Relaxed structures: Ir4Co

Films of Ir4Co with (110) faces were cut to different thicknesses. Each has the bulk's composition, and bare surfaces. Indices refer to the conventional cell of the ordered crystal (I4/m). On the cubic axes of the simpler crystal in which Co and Ir aren't told apart, (110) is of the type {210}. The in-plane lattice was held at the bulk's, and all atoms relaxed.

The (110) surface of Ir4Co (I4/m), 4.2 Å film, spin-polarized, relaxed in PBEsol:
5
Lattice="3.7656 0 0 -1.8828 4.2129 0 0 0 16.3632" pbc="T T F"
Ir 1.883 3.468 6.699
Ir 0 1.723 7.311
Co 1.883 0 8.182
Ir 1.883 2.49 9.052
Ir 0 0.745 9.664

The (110) surface of Ir4Co (I4/m), 8.4 Å film, spin-polarized, relaxed in PBEsol:
10
Lattice="3.7656 0 0 -1.8828 4.2129 0 0 0 20.5761" pbc="T T F"
Ir 1.883 3.497 6.691
Ir 0 1.74 7.319
Co 1.883 0.045 8.18
Ir 1.883 2.513 9.011
Ir 0 0.831 9.887
Ir 0 3.382 10.689
Ir 1.883 1.699 11.566
Co 1.883 4.167 12.396
Ir 0 2.473 13.257
Ir 1.883 0.716 13.885

The (110) surface of Ir4Co (I4/m), 12.6 Å film, spin-polarized, relaxed in PBEsol:
15
Lattice="3.7656 0 0 -1.8828 4.2129 0 0 0 24.789" pbc="T T F"
Ir 1.883 3.486 6.703
Ir 0 1.728 7.325
Co 1.883 0.048 8.156
Ir 1.883 2.505 9.019
Ir 0 0.817 9.881
Ir 0 3.375 10.693
Ir 1.883 1.675 11.573
Co 0 0 12.394
Ir 0 2.538 13.216
Ir 1.883 0.838 14.096
Ir 1.883 3.396 14.908
Ir 0 1.708 15.77
Co 0 4.165 16.633
Ir 1.883 2.485 17.464
Ir 0 0.726 18.086
